Au3NiIn2 (P3m1)

This crystal was derived from Au3AgIn2 (P3m1; itself made from Au by substitution) by replacing Ag by Ni.

Method
PBEsol: plane-wave DFT (our DFT code), gave the structure
HSE06: hybrid DFT (our DFT code), at the PBEsol geometry

Computing times, on virtual CPUs of a shared AMD EPYC server
Method | k-points | One run
PBEsol (our DFT code) | 13×13×3 | 48 s on 1 CPU
v2-sregTM (VASP) | 13×13×3 | not given
r2SCAN (GPAW) | 13×13×3 | not given
HSE06 (our DFT code) | 11×11×3 | 1.9 min on 6 CPUs
PBEsol+DMFT (w2dynamics) | 16×16×4 | not given
One run is the wall time to compute the 6-atom cell from scratch, at fixed geometry with those k-points, plus any analysis of its bands, orbitals and charges, which differs between methods. DMFT's k-points and times are for primitive cells, which can have fewer atoms, and one run covers its bands and all the iterations of its loop.

A machine-learned potential finds that this structure, once disturbed, distorts and gains at least 150 meV per atom. The properties listed below are for a state with no moment on Ni. HSE06 tends to make a metal's bands too wide and its moments too large, so a GGA is often nearer to measurement. The density of states is a broadened average over interpolated bands, and can be 20% or more from the value at the Fermi level itself.

Structure
The crystal is trigonal, P3m1 (No. 156), with a = 3.189 Å, c = 12.222 Å. Its sites are Ni 1b (1/3, 2/3, 0.5831); In 1c (2/3, 1/3, 0.4352), 1b (1/3, 2/3, 0.9081); Au 1b (1/3, 2/3, 0.2587), 1c (2/3, 1/3, 0.0835), 1c (2/3, 1/3, 0.7314).

Properties
Formation energy (eV/atom): PBEsol gives 0.026
Volume per atom (Å³): PBEsol gives 17.94
Density of states at E_F (states/eV per atom): PBEsol gives 0.42, HSE06 gives 0.33

It has no band gap in PBEsol. It has none in HSE06 either. The machine-learned potential PET-OMat-S has no result, as its cell changes shape by over a third as it relaxes. Dynamical mean-field theory (PBEsol+DMFT in w2dynamics; U = 8.5 eV and J = 0.93 eV on Ni d) describes the paramagnet at 600 K. Such results depend on U and J. The paramagnet is a Fermi liquid. It has a mass enhancement of 1.4 and no large unscreened d moment.

Stability
In PBEsol it is unstable against its elements.